Computed properties of Bi2FeAlO6 (P4/mmm)

Bi2FeAlO6 was built from La2TiAlO6 (P4/mmm; itself made from LaAlO3 by substitution) by replacing La by Bi, then replacing Ti by Fe.

The geometry is from PBE (VASP, 520 eV cutoff) under symmetry constraints. Values from the machine-learned potential MACE-MPA-0 follow a separate relaxation.

Computing times, on virtual CPUs of a shared server
Method | k-points | One run
PBE (VASP) | 8×8×4 | 5.4 min on 2 CPUs
MACE-MPA-0 | n/a | under 1 s on 1 CPU
One run is the wall time to compute the 10-atom cell from scratch, at fixed geometry with those k-points, plus any analysis of its bands, orbitals and charges, which differs between methods.

A machine-learned potential finds that this structure, once disturbed, distorts and gains at least 116 meV per atom. The density of states is a broadened average over interpolated bands, and can be 20% or more from the value at the Fermi level itself. PBE often misses the gap of magnetic compounds like this one. Bulk Bi2FeAlO6 was computed with parallel spins. At its relaxed geometry under PBE, one antiparallel start ends about 425 meV per magnetic atom higher, and no other order was tried.

Tetragonal, P4/mmm (No. 123), with a = 3.805 Å, c = 7.713 Å
O 2f (0, 1/2, 0), 2g (0, 0, 0.254), 2e (0, 1/2, 1/2)
Al 1b (0, 0, 1/2)
Fe 1a (0, 0, 0)
Bi 2h (1/2, 1/2, 0.252)

Property | Method and value
Formation energy (eV/atom) | PBE gives −1.517
Spin moment per atom (μB) | PBE gives 0.25
Volume per atom (Å³) | PBE gives 11.17, MACE-MPA-0 gives 11.53
Density of states at E_F (states/eV per atom) | PBE gives 0.32

It has no band gap in PBE, and the states at the Fermi level are mainly Fe d. With 10×10×5 k-points in place of 8×8×4, PBE gives a spin moment per atom of 0.22 μB.

At 0 K, MACE-MPA-0 finds it unstable, with imaginary vibration at the zone centre (down to 198i cm⁻¹).